Computed properties of SrLaAgZn (Cm)

SrLaAgZn was modelled from Sr2AgZn (Amm2) by replacing 50% of the Sr by La in an ordered pattern, then rearranging the La and Sr atoms into a pattern of space group Cm.

How was it computed?
Structure relaxed by r2SCAN in our DFT code. Also run on that structure: the hybrid HSE06 (our DFT code). Relaxed separately: PBEsol (our DFT code).

Computing times, on virtual CPUs of a shared AMD EPYC server
Method | k-points | One run
r2SCAN (our DFT code) | 5×5×4 | 3.1 min on 2 CPUs
r2SCAN (VASP) | 5×5×4 | not given
PBEsol (our DFT code) | 5×5×4 | 3.4 min on 1 CPU
MS-B86bl (VASP) | 5×5×4 | not given
r2SCAN+SOC (our DFT code) | 5×5×4 | 2.5 min on 6 CPUs
HSE06 (our DFT code) | 5×5×4 | 1.9 min on 12 CPUs
One run is the wall time to compute the 16-atom cell from scratch, at fixed geometry with those k-points, plus any analysis of its bands, orbitals and charges, which differs between methods.

HSE06 tends to make a metal's bands too wide and its moments too large, so a GGA is often nearer to measurement. The density of states is a broadened average over interpolated bands, and can be 20% or more from the value at the Fermi level itself.

Where are the atoms?
The crystal is monoclinic (Cm). Its primitive cell in extended XYZ format, in Å:
16
Lattice="4.881 -2.0677 -5.7454 4.881 2.0677 5.7454 0 -6.341 5.7877" pbc="T T T"
Zn 7.321 -4.383 4.943
Zn 7.321 -1.986 -0.81
Zn 2.44 -4.4 4.806
Zn 2.44 -1.874 -0.709
La 4.855 -4.304 11.399
La 4.907 -6.371 5.654
La 2.44 -6.463 2.416
La 2.44 -2.058 2.684
Sr 4.937 -2.072 5.809
Sr 4.825 -4.14 0.064
Sr 7.321 -2.077 2.581
Sr 7.321 -6.371 2.385
Ag 4.845 -4.23 3.404
Ag 4.896 -2.086 -2.461
Ag 4.917 -2.162 9.149
Ag 4.866 -0.018 3.284

What does the calculation predict?
Formation energy (eV/atom): r2SCAN gives −0.236, PBEsol gives −0.201
Volume per atom (Å³): r2SCAN gives 29.53, PBEsol gives 28.09
Density of states within 0.4 eV of E_F (states/eV per atom): r2SCAN gives 0.86, HSE06 gives 0.75, PBEsol gives 0.94

It has no band gap in r2SCAN. It has none in HSE06 either.

What is known of its stability?
At 0 K, the machine-learned potential PET-MAD-S 1.6 finds no imaginary vibration at the zone centre. In r2SCAN another ordering, of space group Pm, lies 6 meV/atom lower.